Tetragonal LiCa2InO4 from first principles

The starting structure is that of CaCuO2 (P4/mmm), with Cu replaced by equal parts of Li and In in one ordered arrangement.

Structure relaxed by PBE in the program Quantum ESPRESSO. Relaxed separately: the machine-learned potential MACE-MPA-0.

Computing times, on virtual CPUs of a shared server
Method | k-points | One run
PBE (Quantum ESPRESSO) | 8×8×5 | 95 s on 4 CPUs
rSCAN (VASP) | 8×8×5 | not given
MACE-MPA-0 | n/a | under 1 s on 1 CPU
One run is the wall time to compute the 8-atom cell from scratch, at fixed geometry with those k-points, plus any analysis of its bands, orbitals and charges, which differs between methods.

A machine-learned potential finds that this structure, once disturbed, distorts and gains at least 350 meV per atom. The density of states is a broadened average over interpolated bands, and can be 20% or more from the value at the Fermi level itself.

Formation energy (eV/atom): PBE gives −1.952, MACE-MPA-0 gives −2.120
Volume per atom (Å³): PBE gives 13.50, MACE-MPA-0 gives 13.69
Bulk modulus (GPa): MACE-MPA-0 gives 88
Density of states at E_F (states/eV per atom): PBE gives 0.12

It has no band gap in PBE, and the states at the Fermi level are mainly O p.

At 0 K, MACE-MPA-0 finds it unstable, with imaginary vibration at the zone centre (down to 187i cm⁻¹).

The crystal is tetragonal, P4/mmm (No. 123), with a = 4.086 Å, c = 6.469 Å. Its sites are Li 1a (0, 0, 0); O 2f (0, 1/2, 0), 2e (0, 1/2, 1/2); Ca 2h (1/2, 1/2, 0.214); In 1b (0, 0, 1/2).